Computed properties of ZrTiNi2Pd2 (Cmm2)

This crystal was derived from TiNi2 (I4/mmm) by replacing 50% of the Ti by Zr in an ordered pattern, then making a 2 + 2 superlattice of Ni and Pd (001) planes ({110} on the underlying tetragonal axes).

We optimised the atoms and lattice with plane-wave r2SCAN in VASP, keeping the symmetry. For comparison we relaxed it with PBEsol (VASP) and the machine-learned potential MACE-MPA-0.

Computing times, on virtual CPUs of a shared AMD EPYC server
Method | k-points | One run
r2SCAN (VASP) | 8×8×4 | 4 min on 16 CPUs
PBEsol (VASP) | 8×8×4 | 2.5 min on 6 CPUs
TM (VASP) | 8×8×4 | 7.9 min on 8 CPUs
MACE-MPA-0 | n/a | under 1 s on 1 CPU
One run is the wall time to compute the 12-atom cell from scratch, at fixed geometry with those k-points, plus any analysis of its bands, orbitals and charges, which differs between methods.

A machine-learned potential finds that this structure, once disturbed, distorts and gains at least 48 meV per atom. The properties listed below are for a state with no moment on Ni. The density of states is a broadened average over interpolated bands, and can be 20% or more from the value at the Fermi level itself.

{"space_group": "Cmm2 (No. 35)", "abc_angstrom": [4.658, 8.364, 9.159], "angles": [90, 90, 90], "sites": [["Zr", "2a", 0, 0, 0.0095], ["Zr", "2a", 0, 0, 0.4904], ["Ti", "2b", 0, 0.5, 0.7385], ["Ti", "2b", 0, 0.5, 0.2604], ["Pd", "4e", 0, 0.3369, 0.0093], ["Ni", "4e", 0, 0.3437, 0.4907], ["Pd", "4e", 0, 0.167, 0.7423], ["Ni", "4e", 0, 0.1666, 0.2583]]}

At 0 K, MACE-MPA-0 finds it unstable, with imaginary vibration at the zone centre (down to 54i cm⁻¹).

Formation energy (eV/atom): r2SCAN gives −0.486, PBEsol gives −0.493, MACE-MPA-0 gives −0.486
Volume per atom (Å³): r2SCAN gives 14.87, PBEsol gives 14.54, MACE-MPA-0 gives 15.33
Density of states within 0.4 eV of E_F (states/eV per atom): r2SCAN gives 0.70, PBEsol gives 0.74

It has no band gap in r2SCAN.